Relaxed structures: SmPd2Ga2

In SmPd2Ga2, every Ga atom was replaced by Al or Zn. Each began in the structure of SmPd2Ga2, and the atoms and the lattice relaxed within its symmetry.

SmPd2Al2 (I4/mmm), held on the lattice of SmPd2Ga2, spin-polarized, relaxed in PBE (VASP):
{"group": "I4/mmm", "cell": {"a": 4.256, "c": 10.819}, "sites": [["Al", "4e", 0, 0, 0.3733], ["Pd", "4d", 0, 0.5, 0.25], ["Sm", "2a", 0, 0, 0]]}
